Tetragonal AgMn2AsTe4 from first principles

This crystal was modelled from AgCu2AsTe4 (I-42m) by replacing Cu by Li, then replacing Li by Mn.

Method
We optimised the atoms and lattice with plane-wave PBEsol in GPAW, keeping the symmetry. For comparison we relaxed it with r2SCAN (VASP).

Computing times, on virtual CPUs of a shared Intel Xeon server
Method | k-points | One run
PBEsol (GPAW) | 8×8×8 | 2.5 min on 8 CPUs
r2SCAN (VASP) | 8×8×8 | not given
TM (VASP) | 8×8×8 | not given
HSE06 (VASP) | 5×5×5 | not given
PBEsol+DMFT (w2dynamics) | 6×6×6 | not given
One run is the wall time to compute the 8-atom cell from scratch, at fixed geometry with those k-points, plus any analysis of its bands, orbitals and charges, which differs between methods. DMFT's k-points and times are for primitive cells, which can have fewer atoms, and one run covers its bands and all the iterations of its loop.

Spin-orbit coupling is left out of the properties listed below, though the crystal holds Te. The formation energy's elemental references include antiferromagnetic fcc Mn. Bulk AgMn2AsTe4 was computed with parallel spins. At its relaxed geometry under PBEsol, one antiparallel start ends about 180 meV per magnetic atom lower, so the moment, gap and stability given are not the ground state's.

Structure
The crystal is tetragonal (I-42m). Its primitive cell in fractional coordinates:
a, b, c = 7.583, 7.583, 7.583 Å; α, β, γ = 130.74°, 130.74°, 72.23°
Mn 0.25 0.75 0.5
Mn 0.75 0.25 0.5
As 0.5 0.5 0
Ag 0 0 0
Te 0.1163 0.6205 0
Te 0.3795 0.3795 0.4958
Te 0.6205 0.1163 0
Te 0.8837 0.8837 0.5042

Mn has 4 Te at 2.66 Å; Ag has 4 Te at 2.74 Å.

Stability
In PBEsol it is unstable against its elements.

Properties
Property | Method and value
Band gap (eV) | PBEsol gives 0.00, r2SCAN gives 0.49
Formation energy (eV/atom) | PBEsol gives 0.143, r2SCAN gives −0.230
Spin moment per atom (μB) | PBEsol gives 1.21, r2SCAN gives 1.25
Volume per atom (Å³) | PBEsol gives 30.60, r2SCAN gives 32.63
Harmonic-mean electron mass (m_e) | r2SCAN gives 0.497
Harmonic-mean hole mass (m_e) | r2SCAN gives 0.82

It has no band gap in PBEsol. Dynamical mean-field theory (PBEsol+DMFT in w2dynamics; U = 6 eV and J = 0.76 eV on Mn d; a static U of 2 eV on As p and 2 eV on Te p) describes the paramagnet at 600 K. Such results depend on U and J, and a gap is typically 0.6 eV off. The paramagnet is an insulator, whose states are 11% Mn d just below the gap and 6% just above. It has a gap of about 0.8 eV and unscreened d moments of up to 4.7 μB.